Relaxed structures: YScInN3

Hydrostatic pressure was applied to YScInN3. The atoms and the lattice relaxed at each pressure.

YScInN3 (C2/m), relaxed in r2SCAN (VASP):
{"group": "C2/m", "cell": {"a": 10.434, "b": 4.723, "c": 6.68, "beta": 108.56}, "sites": [["In", "2b", 0, 0.5, 0], ["In", "2d", 0, 0.5, 0.5], ["N", "2a", 0, 0, 0], ["N", "2c", 0, 0, 0.5], ["N", "4i", 0.1682, 0.5, 0.8424], ["N", "4i", 0.1738, 0.5, 0.3263], ["Sc", "4i", 0.1684, 0, 0.837], ["Y", "4i", 0.1649, 0, 0.3295]]}

YScInN3 (C2/m), at 4 GPa, relaxed in r2SCAN (VASP):
{"group": "C2/m", "cell": {"a": 10.362, "b": 4.689, "c": 6.636, "beta": 108.58}, "sites": [["In", "2b", 0, 0.5, 0], ["In", "2d", 0, 0.5, 0.5], ["N", "2a", 0, 0, 0], ["N", "2c", 0, 0, 0.5], ["N", "4i", 0.1681, 0.5, 0.8422], ["N", "4i", 0.1737, 0.5, 0.3263], ["Sc", "4i", 0.1681, 0, 0.8369], ["Y", "4i", 0.1651, 0, 0.3297]]}

YScInN3 (C2/m), at 4 GPa, relaxed in PBEsol (Quantum ESPRESSO):
{"group": "C2/m", "cell": {"a": 10.285, "b": 4.652, "c": 6.597, "beta": 108.62}, "sites": [["In", "2b", 0, 0.5, 0], ["In", "2d", 0, 0.5, 0.5], ["N", "2a", 0, 0, 0], ["N", "2c", 0, 0, 0.5], ["N", "4i", 0.1687, 0.5, 0.8429], ["N", "4i", 0.1757, 0.5, 0.3265], ["Sc", "4i", 0.1684, 0, 0.8368], ["Y", "4i", 0.165, 0, 0.3295]]}

YScInN3 (C2/m), at 8 GPa, relaxed in r2SCAN (VASP):
{"group": "C2/m", "cell": {"a": 10.296, "b": 4.659, "c": 6.595, "beta": 108.59}, "sites": [["In", "2b", 0, 0.5, 0], ["In", "2d", 0, 0.5, 0.5], ["N", "2a", 0, 0, 0], ["N", "2c", 0, 0, 0.5], ["N", "4i", 0.1679, 0.5, 0.8421], ["N", "4i", 0.1737, 0.5, 0.3263], ["Sc", "4i", 0.1678, 0, 0.8368], ["Y", "4i", 0.1653, 0, 0.3298]]}

YScInN3 (C2/m), at 8 GPa, relaxed in PBEsol (Quantum ESPRESSO):
{"group": "C2/m", "cell": {"a": 10.218, "b": 4.622, "c": 6.556, "beta": 108.63}, "sites": [["In", "2b", 0, 0.5, 0], ["In", "2d", 0, 0.5, 0.5], ["N", "2a", 0, 0, 0], ["N", "2c", 0, 0, 0.5], ["N", "4i", 0.1686, 0.5, 0.8427], ["N", "4i", 0.1757, 0.5, 0.3264], ["Sc", "4i", 0.1681, 0, 0.8367], ["Y", "4i", 0.1652, 0, 0.3296]]}

YScInN3 (C2/m), at 12 GPa, relaxed in r2SCAN (VASP):
{"group": "C2/m", "cell": {"a": 10.234, "b": 4.63, "c": 6.558, "beta": 108.61}, "sites": [["In", "2b", 0, 0.5, 0], ["In", "2d", 0, 0.5, 0.5], ["N", "2a", 0, 0, 0], ["N", "2c", 0, 0, 0.5], ["N", "4i", 0.1678, 0.5, 0.842], ["N", "4i", 0.1737, 0.5, 0.3263], ["Sc", "4i", 0.1676, 0, 0.8367], ["Y", "4i", 0.1655, 0, 0.3299]]}

YScInN3 (C2/m), at 12 GPa, relaxed in PBEsol (Quantum ESPRESSO):
{"group": "C2/m", "cell": {"a": 10.157, "b": 4.593, "c": 6.519, "beta": 108.65}, "sites": [["In", "2b", 0, 0.5, 0], ["In", "2d", 0, 0.5, 0.5], ["N", "2a", 0, 0, 0], ["N", "2c", 0, 0, 0.5], ["N", "4i", 0.1685, 0.5, 0.8427], ["N", "4i", 0.1756, 0.5, 0.3264], ["Sc", "4i", 0.1678, 0, 0.8367], ["Y", "4i", 0.1654, 0, 0.3297]]}

YScInN3 (C2/m), at 16 GPa, relaxed in r2SCAN (VASP):
{"group": "C2/m", "cell": {"a": 10.177, "b": 4.604, "c": 6.524, "beta": 108.62}, "sites": [["In", "2b", 0, 0.5, 0], ["In", "2d", 0, 0.5, 0.5], ["N", "2a", 0, 0, 0], ["N", "2c", 0, 0, 0.5], ["N", "4i", 0.1677, 0.5, 0.8419], ["N", "4i", 0.1737, 0.5, 0.3262], ["Sc", "4i", 0.1674, 0, 0.8366], ["Y", "4i", 0.1656, 0, 0.33]]}

YScInN3 (C2/m), at 16 GPa, relaxed in PBEsol (Quantum ESPRESSO):
{"group": "C2/m", "cell": {"a": 10.1, "b": 4.567, "c": 6.485, "beta": 108.66}, "sites": [["In", "2b", 0, 0.5, 0], ["In", "2d", 0, 0.5, 0.5], ["N", "2a", 0, 0, 0], ["N", "2c", 0, 0, 0.5], ["N", "4i", 0.1684, 0.5, 0.8426], ["N", "4i", 0.1756, 0.5, 0.3264], ["Sc", "4i", 0.1676, 0, 0.8366], ["Y", "4i", 0.1655, 0, 0.3298]]}
